Relaxed structures: Zn26FeSe27

A second Fe atom was put on Zn sites at different distances from the first, in Fe-doped ZnSe. All runs used one cell of 54 atoms, in which the atoms and the lattice relaxed.

Zn26FeSe27 (F-43m), spin-polarized, relaxed in r2SCAN:
{"group": "F-43m", "cell": {"a": 17.0}, "sites": [["Fe", "4a", 0, 0, 0], ["Se", "4d", 0.25, 0.25, 0.75], ["Se", "16e", 0.0832, 0.0832, 0.0832], ["Se", "16e", 0.0833, 0.0833, 0.4167], ["Se", "24g", 0.0834, 0.25, 0.25], ["Se", "48h", 0.0833, 0.0833, 0.75], ["Zn", "16e", 0.1666, 0.1666, 0.3334], ["Zn", "16e", 0.1667, 0.1667, 0.6667], ["Zn", "24f", 0, 0, 0.3333], ["Zn", "48h", 0.0001, 0.1668, 0.1668]]}

Zn26FeSe27 (F-43m), spin-polarized, relaxed in PBEsol:
{"group": "F-43m", "cell": {"a": 16.895}, "sites": [["Fe", "4a", 0, 0, 0], ["Se", "4d", 0.25, 0.25, 0.75], ["Se", "16e", 0.0823, 0.0823, 0.0823], ["Se", "16e", 0.0833, 0.0833, 0.4167], ["Se", "24g", 0.0834, 0.25, 0.25], ["Se", "48h", 0.0833, 0.0833, 0.7501], ["Zn", "16e", 0.1666, 0.1666, 0.3334], ["Zn", "16e", 0.1667, 0.1667, 0.6667], ["Zn", "24f", 0, 0, 0.3333], ["Zn", "48h", 0.0002, 0.1665, 0.1665]]}

Zn25Fe2Se27 (Imm2), close pair, spin-polarized, relaxed in r2SCAN:
{"group": "Imm2", "cell": {"a": 12.045, "b": 12.048, "c": 16.945}, "sites": [["Fe", "4c", 0.1677, 0, 0.1682], ["Se", "2a", 0, 0, 0.0855], ["Se", "2a", 0, 0, 0.4155], ["Se", "2a", 0, 0, 0.75], ["Se", "4c", 0.1662, 0.5, 0.5841], ["Se", "4c", 0.1668, 0.5, 0.2501], ["Se", "4c", 0.167, 0.5, 0.916], ["Se", "4d", 0, 0.333, 0.7501], ["Se", "4d", 0, 0.3336, 0.4168], ["Se", "4d", 0, 0.3338, 0.0828], ["Se", "8e", 0.1665, 0.1664, 0.583], ["Se", "8e", 0.1666, 0.1662, 0.9171], ["Se", "8e", 0.1669, 0.1686, 0.2495], ["Zn", "2b", 0, 0.5, 0.3333], ["Zn", "2b", 0, 0.5, 0.6666], ["Zn", "2b", 0, 0.5, 0.999], ["Zn", "4c", 0.1663, 0, 0.4993], ["Zn", "4c", 0.1665, 0, 0.8334], ["Zn", "4d", 0, 0.1657, 0.0007], ["Zn", "4d", 0, 0.1666, 0.6666], ["Zn", "4d", 0, 0.1675, 0.3331], ["Zn", "8e", 0.1665, 0.3325, 0.8335], ["Zn", "8e", 0.1665, 0.3337, 0.5003], ["Zn", "8e", 0.1666, 0.3347, 0.1661]]}

Zn25Fe2Se27 (Imm2), close pair, spin-polarized, relaxed in PBEsol:
{"group": "Imm2", "cell": {"a": 11.913, "b": 11.944, "c": 16.925}, "sites": [["Fe", "4c", 0.1589, 0, 0.8355], ["Se", "2a", 0, 0, 0.0836], ["Se", "2a", 0, 0, 0.4165], ["Se", "2a", 0, 0, 0.7472], ["Se", "4c", 0.1661, 0.5, 0.9166], ["Se", "4c", 0.167, 0.5, 0.5828], ["Se", "4c", 0.1723, 0.5, 0.2527], ["Se", "4d", 0, 0.3333, 0.7491], ["Se", "4d", 0, 0.3337, 0.4162], ["Se", "4d", 0, 0.3342, 0.0847], ["Se", "8e", 0.1656, 0.1656, 0.9159], ["Se", "8e", 0.1669, 0.1668, 0.2501], ["Se", "8e", 0.1675, 0.1669, 0.5826], ["Zn", "2b", 0, 0.5, 0.0006], ["Zn", "2b", 0, 0.5, 0.3321], ["Zn", "2b", 0, 0.5, 0.666], ["Zn", "4c", 0.1667, 0, 0.4998], ["Zn", "4c", 0.1669, 0, 0.1669], ["Zn", "4d", 0, 0.1667, 0.3334], ["Zn", "4d", 0, 0.1675, 0.665], ["Zn", "4d", 0, 0.1678, 0.0012], ["Zn", "8e", 0.166, 0.3335, 0.8332], ["Zn", "8e", 0.1671, 0.3335, 0.4994], ["Zn", "8e", 0.1673, 0.3348, 0.1679]]}

Zn25Fe2Se27 (I-4m2), middle pair, spin-polarized, relaxed in r2SCAN:
{"group": "I-4m2", "cell": {"a": 12.046, "c": 16.943}, "sites": [["Fe", "4e", 0, 0, 0.1665], ["Se", "2d", 0, 0.5, 0.75], ["Se", "4f", 0, 0.5, 0.0832], ["Se", "8h", 0.1666, 0.3334, 0.25], ["Se", "8i", 0, 0.1662, 0.4162], ["Se", "8i", 0, 0.1673, 0.0837], ["Se", "8i", 0, 0.1676, 0.7509], ["Se", "16j", 0.1664, 0.3332, 0.5832], ["Zn", "2b", 0, 0, 0.5], ["Zn", "8g", 0.1668, 0.1668, 0], ["Zn", "8i", 0, 0.3328, 0.4996], ["Zn", "8i", 0, 0.3339, 0.1665], ["Zn", "8i", 0, 0.3342, 0.8335], ["Zn", "16j", 0.1665, 0.1669, 0.6669]]}

Zn25Fe2Se27 (I-4m2), middle pair, spin-polarized, relaxed in PBEsol:
{"group": "I-4m2", "cell": {"a": 11.942, "c": 16.889}, "sites": [["Fe", "4e", 0, 0, 0.3332], ["Se", "2d", 0, 0.5, 0.75], ["Se", "4f", 0, 0.5, 0.0833], ["Se", "8h", 0.1667, 0.3333, 0.25], ["Se", "8i", 0, 0.1639, 0.4156], ["Se", "8i", 0, 0.1647, 0.7491], ["Se", "8i", 0, 0.1666, 0.0834], ["Se", "16j", 0.1665, 0.3333, 0.5834], ["Zn", "2a", 0, 0, 0], ["Zn", "8g", 0.1664, 0.1664, 0.5], ["Zn", "8i", 0, 0.3329, 0.3336], ["Zn", "8i", 0, 0.333, 0.6669], ["Zn", "8i", 0, 0.3333, 0], ["Zn", "16j", 0.1664, 0.1668, 0.8332]]}

Zn25Fe2Se27 (R3m), far pair, spin-polarized, relaxed in r2SCAN:
{"group": "R3m", "cell": {"a": 12.021, "c": 29.451}, "sites": [["Fe", "3a", 0, 0, 0.0002], ["Fe", "3a", 0, 0, 0.6666], ["Se", "3a", 0, 0, 0.0834], ["Se", "3a", 0, 0, 0.4167], ["Se", "3a", 0, 0, 0.7499], ["Se", "9b", 0.1107, 0.2214, 0.9721], ["Se", "9b", 0.111, 0.222, 0.6389], ["Se", "9b", 0.1111, 0.2222, 0.3056], ["Se", "9b", 0.2221, 0.111, 0.1945], ["Se", "9b", 0.2222, 0.1111, 0.8611], ["Se", "9b", 0.2222, 0.1111, 0.5278], ["Se", "18c", 0, 0.3333, 0.0833], ["Zn", "3a", 0, 0, 0.3334], ["Zn", "9b", 0.1108, 0.5554, 0.5554], ["Zn", "9b", 0.1108, 0.5554, 0.2222], ["Zn", "9b", 0.111, 0.5555, 0.8889], ["Zn", "9b", 0.2221, 0.4443, 0.7779], ["Zn", "9b", 0.2221, 0.4443, 0.4445], ["Zn", "9b", 0.2222, 0.4444, 0.1111], ["Zn", "18c", 0.0003, 0.3333, 0.9999]]}

Zn25Fe2Se27 (R3m), far pair, spin-polarized, relaxed in PBEsol:
{"group": "R3m", "cell": {"a": 11.941, "c": 29.255}, "sites": [["Fe", "3a", 0, 0, 0.0003], ["Fe", "3a", 0, 0, 0.6666], ["Se", "3a", 0, 0, 0.0826], ["Se", "3a", 0, 0, 0.4167], ["Se", "3a", 0, 0, 0.749], ["Se", "9b", 0.1095, 0.2189, 0.9724], ["Se", "9b", 0.1098, 0.2196, 0.6393], ["Se", "9b", 0.111, 0.5555, 0.9723], ["Se", "9b", 0.2221, 0.1111, 0.1945], ["Se", "9b", 0.2222, 0.1111, 0.5279], ["Se", "9b", 0.2222, 0.4444, 0.5277], ["Se", "18c", 0, 0.3332, 0.0833], ["Zn", "3a", 0, 0, 0.3334], ["Zn", "9b", 0.111, 0.5555, 0.889], ["Zn", "9b", 0.111, 0.5555, 0.2224], ["Zn", "9b", 0.1111, 0.5555, 0.5556], ["Zn", "9b", 0.222, 0.111, 0.7777], ["Zn", "9b", 0.2221, 0.111, 0.1111], ["Zn", "9b", 0.2222, 0.4444, 0.1112], ["Zn", "18c", 0.0005, 0.3338, 0.6665]]}
